Crystal record: LaCu3Sn2 (P6/mmm)

This crystal was modelled from LaRu3Sn2 (P63/m; itself made from LaRu3Si2 by substitution) by replacing Ru by Cu.

Method
The geometry is from PBE (GPAW, 600 eV cutoff) under symmetry constraints. Values from the machine-learned potential PET-OMat-S follow a separate relaxation.

Computing times, on virtual CPUs of a shared server
Method | k-points | One run
PBE (GPAW) | 7×7×8 | 1.8 min on 4 CPUs
PET-OMat-S | n/a | under 1 s on 1 CPU
One run is the wall time to compute the 6-atom cell from scratch, at fixed geometry with those k-points, plus any analysis of its bands, orbitals and charges, which differs between methods.

A machine-learned potential finds that this structure, once disturbed, distorts and gains at least 10 meV per atom. The density of states is a broadened average over interpolated bands, and can be 20% or more from the value at the Fermi level itself.

Properties
Method | Formation energy (eV/atom) | Volume per atom (Å³) | Bulk modulus (GPa) | Density of states at E_F (states/eV per atom)
PBE | −0.176 | 20.45 | n/a | 0.50
PET-OMat-S | −0.157 | 20.23 | 75 | n/a

It has no band gap in PBE.

Stability
At 0 K, PET-OMat-S finds it unstable, with imaginary vibration at the zone centre (down to 52i cm⁻¹).

Structure
The crystal is hexagonal (P6/mmm). Its primitive cell in fractional coordinates:
a, b, c = 5.829, 5.829, 4.171 Å; α, β, γ = 90°, 90°, 120°
Cu 0.5 0 0.5
Cu 0.5 0.5 0.5
Cu 0 0.5 0.5
Sn 0.3333 0.6667 0
Sn 0.6667 0.3333 0
La 0 0 0